Computed properties of Ti3Ag3Co2 (R-3m)

This crystal was derived from Mn3Pt (Pm-3m) by replacing Mn by Ti, then making a 1 + 1 superlattice of Ti and Ag (111) planes, then replacing Pt by Co.

The geometry is from r2SCAN (VASP, 450 eV cutoff) under symmetry constraints. Values from PBEsol (VASP) and the machine-learned potential SevenNet-l3i5 follow a separate relaxation.

Computing times, on virtual CPUs of a shared Intel Xeon server
Method | k-points | One run
r2SCAN (VASP) | 8×8×8 | not given
r2SCAN (GPAW) | 8×8×8 | 4.4 min on 8 CPUs
PBEsol (VASP) | 8×8×8 | not given
SevenNet-l3i5 | n/a | under 1 s on 1 CPU
One run is the wall time to compute the 8-atom cell from scratch, at fixed geometry with those k-points, plus any analysis of its bands, orbitals and charges, which differs between methods.

A machine-learned potential finds that this structure, once disturbed, distorts and gains at least 145 meV per atom. The properties listed below are for a state with no moment on Co. The density of states is a broadened average over interpolated bands, and can be 20% or more from the value at the Fermi level itself. A review of the runs doubts the density of states, formation energy and volume per atom from r2SCAN (VASP), as a missing or small moment may come from starting with too little spin, or none.

The crystal is trigonal (R-3m). Its primitive cell in POSCAR format:
Ti3Ag3Co2
1.0
5.5415 0 0
-2.7707 4.799 0
2.7707 -1.5997 4.5083
Ag Ti Co
3 3 2
Direct
0.5 0.5 0
0.5 0 0
0 0.5 0
0 0 0.5
0 0.5 0.5
0.5 0 0.5
0 0 0
0.5 0.5 0.5

Property | Method and value
Formation energy (eV/atom) | r2SCAN gives 0.301, PBEsol gives 0.174, SevenNet-l3i5 gives 0.177
Volume per atom (Å³) | r2SCAN gives 14.99, PBEsol gives 14.56, SevenNet-l3i5 gives 15.68
Bulk modulus (GPa) | SevenNet-l3i5 gives 143
Density of states at E_F (states/eV per atom) | r2SCAN gives 1.07, PBEsol gives 1.16

It has no band gap in r2SCAN, and the states at the Fermi level are mainly Ti d and Co d.

At 0 K, SevenNet-l3i5 finds it unstable, with imaginary vibration at the zone centre (down to 136i cm⁻¹). In r2SCAN it is unstable against its elements.